Relaxed structures: CdAlGaS4

In CdAlGaS4, one Cd atom in 4 (site 2 of 2) was replaced by Sb, Hg or Bi. All runs used one cell of 28 atoms, in which the atoms and the lattice relaxed.

CdAlGaS4 (P2), relaxed in PBE (VASP):
{"group": "P2", "cell": {"a": 5.639, "b": 10.3, "c": 5.643, "beta": 90.0}, "sites": [["Al", "1c", 0.5, 0.5011, 0], ["Al", "1d", 0.5, 0.7497, 0.5], ["Cd", "1b", 0, 0.5014, 0.5], ["Cd", "1c", 0.5, 0.9985, 0], ["Ga", "1a", 0, 0.2502, 0], ["Ga", "1b", 0, 0.9989, 0.5], ["S", "2e", 0.2278, 0.1351, 0.7333], ["S", "2e", 0.2361, 0.8626, 0.2757], ["S", "2e", 0.2672, 0.3678, 0.2235], ["S", "2e", 0.2802, 0.6346, 0.7644]]}

Sb substituting for Cd (site 2 of 2) in CdAlGaS4 (P2), 1 in 4, spin-polarized, relaxed in PBE (VASP):
28
Lattice="-5.8164 5.8151 0 5.8191 5.8177 0 0.0013 5.8164 -9.9768" pbc="T T T"
Cd 0.001 5.816 -9.956
Cd 0.003 11.633 -9.959
Ga -2.907 8.724 -9.939
S 1.633 7.343 -8.635
S -1.642 10.134 -8.594
S 4.188 10.108 -8.635
S 1.647 13.132 -8.594
Al 2.923 11.606 -7.495
Al -2.917 11.66 -7.495
S -1.319 6.973 -6.344
S 1.405 10.37 -6.347
S -4.495 10.475 -6.344
S -1.4 12.896 -6.347
Al 0.003 11.633 -5.063
Sb -2.907 8.724 -5.011
Cd 2.911 8.725 -5.007
Al 0.001 5.816 -4.934
S -1.28 4.424 -3.656
S -4.63 7.116 -3.659
S 1.283 7.209 -3.656
S -1.184 10.332 -3.659
Ga -0.024 2.894 -2.478
Ga 0.026 8.739 -2.478
S 1.515 4.193 -1.36
S -1.513 7.44 -1.36
S 4.281 7.427 -1.316
S 1.541 10.023 -1.316
Ga -2.907 8.724 -0.016

Hg substituting for Cd (site 2 of 2) in CdAlGaS4 (P2), 1 in 4, relaxed in PBE (VASP):
28
Lattice="-5.6419 5.6359 0 5.6419 5.636 0 0 5.636 -10.3141" pbc="T T T"
Cd 0 5.636 -10.298
Ga -2.821 8.454 -10.303
Ga 2.821 8.454 -10.304
Cd 0 11.272 -10.299
S 1.559 7.122 -8.899
S -1.553 9.782 -8.899
S 4.083 9.786 -8.899
S 1.553 12.761 -8.899
Al -2.819 11.267 -7.734
Al 2.82 11.277 -7.734
S -1.311 6.874 -6.563
S -4.331 10.034 -6.563
S 1.332 10.035 -6.543
S -1.332 12.508 -6.543
Al 0 5.636 -5.168
Hg -2.821 8.454 -5.168
Cd 2.821 8.454 -5.171
Al 0 11.272 -5.171
S -1.259 4.322 -3.795
S -4.383 6.93 -3.775
S 1.259 6.95 -3.795
S -1.259 9.978 -3.775
Ga 0.002 2.819 -2.579
Ga -0.002 8.452 -2.579
S 1.506 4.104 -1.393
S -1.506 7.168 -1.393
S 4.138 7.171 -1.392
S 1.504 9.737 -1.392

Bi substituting for Cd (site 2 of 2) in CdAlGaS4 (P2), 1 in 4, spin-polarized, relaxed in PBE (VASP):
28
Lattice="-5.8282 5.8304 0 5.8249 5.8271 0 -0.0016 5.8288 -9.9914" pbc="T T T"
Cd -0.002 5.829 -9.972
Cd -0.003 11.658 -9.975
Ga -2.916 8.744 -9.938
S 1.64 7.36 -8.66
S 4.182 10.125 -8.66
S -1.645 10.159 -8.598
S 1.639 13.156 -8.598
Al 2.916 11.62 -7.517
Al -2.923 11.695 -7.517
S -1.306 6.977 -6.399
S -4.525 10.511 -6.399
S 1.403 10.401 -6.34
S -1.41 12.914 -6.34
Al -0.002 5.829 -4.963
Bi -2.916 8.744 -5.018
Cd 2.911 8.742 -5.016
Al -0.003 11.658 -5.049
S -1.277 4.432 -3.678
S 1.273 7.225 -3.678
S -4.652 7.119 -3.618
S -1.18 10.369 -3.618
Ga -0.037 2.906 -2.471
Ga 0.033 8.751 -2.471
S 1.512 4.204 -1.369
S -1.516 7.454 -1.369
S 4.278 7.448 -1.306
S 1.543 10.037 -1.306
Ga -2.916 8.744 -0.031
